Relaxed structures: MoNi7

Biaxial strain was applied to MoNi7 in the (0001) plane. Positive strain is tensile. The atoms and the rest of the lattice relaxed, so that the only stress is the imposed one.

MoNi7 (P-6m2), relaxed in PBEsol (VASP):
{"group": "P-6m2", "cell": {"a": 4.987, "c": 4.053}, "sites": [["Mo", "1a", 0, 0, 0], ["Ni", "1d", "1/3", "2/3", 0.5], ["Ni", "3j", 0.0019, 0.5009, 0], ["Ni", "3k", 0.3386, 0.1693, 0.5]]}

MoNi7 (P-6m2), relaxed in LDA (our DFT code):
{"group": "P-6m2", "cell": {"a": 4.938, "c": 4.013}, "sites": [["Mo", "1a", 0, 0, 0], ["Ni", "1d", "1/3", "2/3", 0.5], ["Ni", "3j", 0.002, 0.501, 0], ["Ni", "3k", 0.3391, 0.1695, 0.5]]}

MoNi7 (P-6m2), relaxed in HSE06 (our DFT code):
{"group": "P-6m2", "cell": {"a": 4.995, "c": 4.058}, "sites": [["Mo", "1a", 0, 0, 0], ["Ni", "1d", "1/3", "2/3", 0.5], ["Ni", "3j", 0.0024, 0.5012, 0], ["Ni", "3k", 0.3358, 0.1679, 0.5]]}

MoNi7 (P-6m2), relaxed in HSE12s (our DFT code):
{"group": "P-6m2", "cell": {"a": 4.966, "c": 4.075}, "sites": [["Mo", "1a", 0, 0, 0], ["Ni", "1d", "1/3", "2/3", 0.5], ["Ni", "3j", 0.0018, 0.5009, 0], ["Ni", "3k", 0.3352, 0.1676, 0.5]]}

MoNi7 (P-6m2), -1% biaxial strain in the (0001) plane, relaxed in r2SCAN (our DFT code):
{"group": "P-6m2", "cell": {"a": 4.951, "c": 4.095}, "sites": [["Mo", "1a", 0, 0, 0], ["Ni", "1d", "1/3", "2/3", 0.5], ["Ni", "3j", 0.0017, 0.5008, 0], ["Ni", "3k", 0.3387, 0.1694, 0.5]]}

MoNi7 (P-6m2), -1% biaxial strain in the (0001) plane, relaxed in PBEsol (VASP):
{"group": "P-6m2", "cell": {"a": 4.937, "c": 4.082}, "sites": [["Mo", "1a", 0, 0, 0], ["Ni", "1d", "1/3", "2/3", 0.5], ["Ni", "3j", 0.0016, 0.5008, 0], ["Ni", "3k", 0.3384, 0.1692, 0.5]]}

MoNi7 (P-6m2), -1% biaxial strain in the (0001) plane, relaxed in LDA (our DFT code):
{"group": "P-6m2", "cell": {"a": 4.888, "c": 4.043}, "sites": [["Mo", "1a", 0, 0, 0], ["Ni", "1d", "1/3", "2/3", 0.5], ["Ni", "3j", 0.0017, 0.5008, 0], ["Ni", "3k", 0.3389, 0.1694, 0.5]]}

MoNi7 (P-6m2), -1% biaxial strain in the (0001) plane, relaxed in HSE06 (our DFT code):
{"group": "P-6m2", "cell": {"a": 4.946, "c": 4.091}, "sites": [["Mo", "1a", 0, 0, 0], ["Ni", "1d", "1/3", "2/3", 0.5], ["Ni", "3j", 0.0021, 0.501, 0], ["Ni", "3k", 0.3362, 0.1681, 0.5]]}

MoNi7 (P-6m2), -1% biaxial strain in the (0001) plane, relaxed in HSE12s (our DFT code):
{"group": "P-6m2", "cell": {"a": 4.917, "c": 4.107}, "sites": [["Mo", "1a", 0, 0, 0], ["Ni", "1d", "1/3", "2/3", 0.5], ["Ni", "3j", 0.0015, 0.5007, 0], ["Ni", "3k", 0.3357, 0.1678, 0.5]]}

MoNi7 (P-6m2), -0.5% biaxial strain in the (0001) plane, relaxed in r2SCAN (our DFT code):
{"group": "P-6m2", "cell": {"a": 4.976, "c": 4.08}, "sites": [["Mo", "1a", 0, 0, 0], ["Ni", "1d", "1/3", "2/3", 0.5], ["Ni", "3j", 0.0018, 0.5009, 0], ["Ni", "3k", 0.3388, 0.1694, 0.5]]}

MoNi7 (P-6m2), -0.5% biaxial strain in the (0001) plane, relaxed in PBEsol (VASP):
{"group": "P-6m2", "cell": {"a": 4.962, "c": 4.067}, "sites": [["Mo", "1a", 0, 0, 0], ["Ni", "1d", "1/3", "2/3", 0.5], ["Ni", "3j", 0.0018, 0.5009, 0], ["Ni", "3k", 0.3385, 0.1692, 0.5]]}

MoNi7 (P-6m2), -0.5% biaxial strain in the (0001) plane, relaxed in LDA (our DFT code):
{"group": "P-6m2", "cell": {"a": 4.913, "c": 4.028}, "sites": [["Mo", "1a", 0, 0, 0], ["Ni", "1d", "1/3", "2/3", 0.5], ["Ni", "3j", 0.0018, 0.5009, 0], ["Ni", "3k", 0.339, 0.1695, 0.5]]}

MoNi7 (P-6m2), -0.5% biaxial strain in the (0001) plane, relaxed in HSE06 (our DFT code):
{"group": "P-6m2", "cell": {"a": 4.971, "c": 4.074}, "sites": [["Mo", "1a", 0, 0, 0], ["Ni", "1d", "1/3", "2/3", 0.5], ["Ni", "3j", 0.0022, 0.5011, 0], ["Ni", "3k", 0.336, 0.168, 0.5]]}

MoNi7 (P-6m2), -0.5% biaxial strain in the (0001) plane, relaxed in HSE12s (our DFT code):
{"group": "P-6m2", "cell": {"a": 4.942, "c": 4.091}, "sites": [["Mo", "1a", 0, 0, 0], ["Ni", "1d", "1/3", "2/3", 0.5], ["Ni", "3j", 0.0017, 0.5008, 0], ["Ni", "3k", 0.3355, 0.1677, 0.5]]}

MoNi7 (P-6m2), +0.5% biaxial strain in the (0001) plane, relaxed in r2SCAN (our DFT code):
{"group": "P-6m2", "cell": {"a": 5.026, "c": 4.051}, "sites": [["Mo", "1a", 0, 0, 0], ["Ni", "1d", "1/3", "2/3", 0.5], ["Ni", "3j", 0.0021, 0.501, 0], ["Ni", "3k", 0.3389, 0.1694, 0.5]]}

MoNi7 (P-6m2), +0.5% biaxial strain in the (0001) plane, relaxed in PBEsol (VASP):
{"group": "P-6m2", "cell": {"a": 5.012, "c": 4.038}, "sites": [["Mo", "1a", 0, 0, 0], ["Ni", "1d", "1/3", "2/3", 0.5], ["Ni", "3j", 0.002, 0.501, 0], ["Ni", "3k", 0.3386, 0.1693, 0.5]]}

MoNi7 (P-6m2), +0.5% biaxial strain in the (0001) plane, relaxed in LDA (our DFT code):
{"group": "P-6m2", "cell": {"a": 4.962, "c": 3.998}, "sites": [["Mo", "1a", 0, 0, 0], ["Ni", "1d", "1/3", "2/3", 0.5], ["Ni", "3j", 0.0021, 0.501, 0], ["Ni", "3k", 0.3392, 0.1696, 0.5]]}

MoNi7 (P-6m2), +0.5% biaxial strain in the (0001) plane, relaxed in HSE06 (our DFT code):
{"group": "P-6m2", "cell": {"a": 5.021, "c": 4.042}, "sites": [["Mo", "1a", 0, 0, 0], ["Ni", "1d", "1/3", "2/3", 0.5], ["Ni", "3j", 0.0025, 0.5013, 0], ["Ni", "3k", 0.3356, 0.1678, 0.5]]}

MoNi7 (P-6m2), +0.5% biaxial strain in the (0001) plane, relaxed in HSE12s (our DFT code):
{"group": "P-6m2", "cell": {"a": 4.992, "c": 4.058}, "sites": [["Mo", "1a", 0, 0, 0], ["Ni", "1d", "1/3", "2/3", 0.5], ["Ni", "3j", 0.0021, 0.501, 0], ["Ni", "3k", 0.335, 0.1675, 0.5]]}

MoNi7 (P-6m2), +1% biaxial strain in the (0001) plane, relaxed in r2SCAN (our DFT code):
{"group": "P-6m2", "cell": {"a": 5.051, "c": 4.036}, "sites": [["Mo", "1a", 0, 0, 0], ["Ni", "1d", "1/3", "2/3", 0.5], ["Ni", "3j", 0.0022, 0.5011, 0], ["Ni", "3k", 0.3389, 0.1695, 0.5]]}

MoNi7 (P-6m2), +1% biaxial strain in the (0001) plane, relaxed in PBEsol (VASP):
{"group": "P-6m2", "cell": {"a": 5.037, "c": 4.023}, "sites": [["Mo", "1a", 0, 0, 0], ["Ni", "1d", "1/3", "2/3", 0.5], ["Ni", "3j", 0.0021, 0.5011, 0], ["Ni", "3k", 0.3387, 0.1693, 0.5]]}

MoNi7 (P-6m2), +1% biaxial strain in the (0001) plane, relaxed in LDA (our DFT code):
{"group": "P-6m2", "cell": {"a": 4.987, "c": 3.982}, "sites": [["Mo", "1a", 0, 0, 0], ["Ni", "1d", "1/3", "2/3", 0.5], ["Ni", "3j", 0.0022, 0.5011, 0], ["Ni", "3k", 0.3393, 0.1696, 0.5]]}

MoNi7 (P-6m2), +1% biaxial strain in the (0001) plane, relaxed in HSE06 (our DFT code):
{"group": "P-6m2", "cell": {"a": 5.045, "c": 4.027}, "sites": [["Mo", "1a", 0, 0, 0], ["Ni", "1d", "1/3", "2/3", 0.5], ["Ni", "3j", 0.0027, 0.5013, 0], ["Ni", "3k", 0.3354, 0.1677, 0.5]]}

MoNi7 (P-6m2), +1% biaxial strain in the (0001) plane, relaxed in HSE12s (our DFT code):
{"group": "P-6m2", "cell": {"a": 5.016, "c": 4.042}, "sites": [["Mo", "1a", 0, 0, 0], ["Ni", "1d", "1/3", "2/3", 0.5], ["Ni", "3j", 0.0023, 0.5011, 0], ["Ni", "3k", 0.3348, 0.1674, 0.5]]}

MoNi7 (P-6m2), +1% biaxial strain in the (0001) plane, other dimensions held, relaxed in r2SCAN (our DFT code):
{"group": "P-6m2", "cell": {"a": 5.051, "c": 4.065}, "sites": [["Mo", "1a", 0, 0, 0], ["Ni", "1d", "1/3", "2/3", 0.5], ["Ni", "3j", 0.0022, 0.5011, 0], ["Ni", "3k", 0.3386, 0.1693, 0.5]]}

MoNi7 (P-6m2), +1% biaxial strain in the (0001) plane, other dimensions held, relaxed in PBEsol (VASP):
{"group": "P-6m2", "cell": {"a": 5.037, "c": 4.053}, "sites": [["Mo", "1a", 0, 0, 0], ["Ni", "1d", "1/3", "2/3", 0.5], ["Ni", "3j", 0.002, 0.501, 0], ["Ni", "3k", 0.3384, 0.1692, 0.5]]}

MoNi7 (P-6m2), +1% biaxial strain in the (0001) plane, other dimensions held, relaxed in LDA (our DFT code):
{"group": "P-6m2", "cell": {"a": 4.987, "c": 4.013}, "sites": [["Mo", "1a", 0, 0, 0], ["Ni", "1d", "1/3", "2/3", 0.5], ["Ni", "3j", 0.0022, 0.5011, 0], ["Ni", "3k", 0.3389, 0.1695, 0.5]]}

MoNi7 (P-6m2), +1% biaxial strain in the (0001) plane, other dimensions held, relaxed in HSE06 (our DFT code):
{"group": "P-6m2", "cell": {"a": 5.045, "c": 4.058}, "sites": [["Mo", "1a", 0, 0, 0], ["Ni", "1d", "1/3", "2/3", 0.5], ["Ni", "3j", 0.0026, 0.5013, 0], ["Ni", "3k", 0.3351, 0.1676, 0.5]]}

MoNi7 (P-6m2), +1% biaxial strain in the (0001) plane, other dimensions held, relaxed in HSE12s (our DFT code):
{"group": "P-6m2", "cell": {"a": 5.016, "c": 4.075}, "sites": [["Mo", "1a", 0, 0, 0], ["Ni", "1d", "1/3", "2/3", 0.5], ["Ni", "3j", 0.0022, 0.5011, 0], ["Ni", "3k", 0.3345, 0.1673, 0.5]]}
